Computed properties of Cu3IrAl8 (Pm-3m)

This crystal was built from IrIn2 (Fm-3m) by replacing 75% of the Ir by Cu in an ordered pattern, then replacing In by Al.

Method
Structure relaxed by r2SCAN in a DFT program. Relaxed separately: PBEsol and the machine-learned potential PET-OMat-S.

Computing times, on virtual CPUs of a shared AMD EPYC server
Method | k-points | One run
r2SCAN | 5×5×5 | 16 s on 1 CPU
PBEsol | 5×5×5 | 12 s on 1 CPU
r2SCAN+SOC | 5×5×5 | 39 s on 1 CPU
HSE06 | 5×5×5 | 37 s on 4 CPUs
PET-OMat-S | n/a | under 1 s on 1 CPU
One run is the wall time to compute the 12-atom cell from scratch, at fixed geometry with those k-points, plus any analysis of its bands, orbitals and charges, which differs between methods.

The density of states is a broadened average over interpolated bands, and can be 20% or more from the value at the Fermi level itself.

Structure
Cubic, Pm-3m (No. 221), with a = 5.777 Å
Al 8g (0.249, 0.249, 0.249)
Cu 3d (0, 0, 1/2)
Ir 1b (1/2, 1/2, 1/2)

Properties
Property | r2SCAN | PBEsol | PET-OMat-S
Formation energy (eV/atom) | −0.347 | −0.300 | −0.315
Volume per atom (Å³) | 16.07 | 16.01 | 16.43
Bulk modulus (GPa) | 113 | 111 | 102
Density of states within 0.4 eV of E_F (states/eV per atom) | 0.38 | 0.39 | n/a
Shear modulus (GPa) | 53 | n/a | 36
Debye temperature from elasticity (K) | 422 | n/a | 350
Highest phonon at Γ (cm⁻¹) | n/a | 345 | 334

It has no band gap in r2SCAN. It has none in HSE06 either.

Stability
At 0 K, PBEsol finds no imaginary vibration at the zone centre.